Crystal record: Mg8SiGe3O16 (Pm)

This crystal was modelled from Mg2SiO4 (Pnma) by replacing 75% of the Si by Ge in an ordered pattern.

The geometry is from r2SCAN (VASP, 520 eV cutoff) under symmetry constraints. Single-point runs followed with the hybrid HSE06 (VASP).

Computing times, on virtual CPUs of a shared Intel Xeon server
Method | k-points | One run
r2SCAN (VASP) | 2×4×5 | 3.6 min on 4 CPUs
mBJ (VASP) | 2×4×5 | 8.9 min on 2 CPUs
OFR2 (VASP) | 2×4×5 | 4.1 min on 2 CPUs
PBE0 (VASP) | 1×2×3 | 4.8 min on 4 CPUs
HSE06 (VASP) | 1×2×3 | 5 min on 4 CPUs
One run is the wall time to compute the 28-atom cell from scratch, at fixed geometry with those k-points, plus any analysis of its bands, orbitals and charges, which differs between methods.

The crystal is monoclinic (Pm). Its primitive cell in POSCAR format:
Mg8SiGe3O16
1.0
10.2471 0 0.0033
0 5.9985 0
0.0015 0 4.8701
O Mg Ge Si
16 8 3 1
Direct
0.5534 0.75 0.2213
0.4387 0.25 0.7672
0.9394 0.25 0.7287
0.0608 0.75 0.2704
0.9078 0.75 0.7906
0.094 0.25 0.2073
0.5898 0.25 0.2908
0.4096 0.75 0.7402
0.6648 0.0201 0.7637
0.3389 0.9674 0.224
0.8342 0.9801 0.2639
0.1658 0.0199 0.7328
0.1658 0.4801 0.7328
0.8342 0.5199 0.2639
0.3389 0.5326 0.224
0.6648 0.4799 0.7637
0.4984 0.5026 0.5036
0.0005 0.5004 0.9989
0.0005 0.9996 0.9989
0.4984 0.9974 0.5036
0.7226 0.75 0.993
0.2773 0.25 0.0073
0.7744 0.25 0.4926
0.2262 0.75 0.5085
0.9049 0.75 0.4351
0.0951 0.25 0.5632
0.594 0.25 0.9353
0.4067 0.75 0.0745

Property | Method and value
Band gap (eV) | r2SCAN gives 4.51, HSE06 gives 5.68
Formation energy (eV/atom) | r2SCAN gives −2.727
Volume per atom (Å³) | r2SCAN gives 10.69
Harmonic-mean electron mass (m_e) | r2SCAN gives 0.419

In r2SCAN the gap is direct; the valence edge is mainly O p; the conduction edge is mainly O s, Ge s and O p.

At 0 K, the machine-learned potential SevenNet-0 finds no imaginary vibration in a supercell of 56 atoms.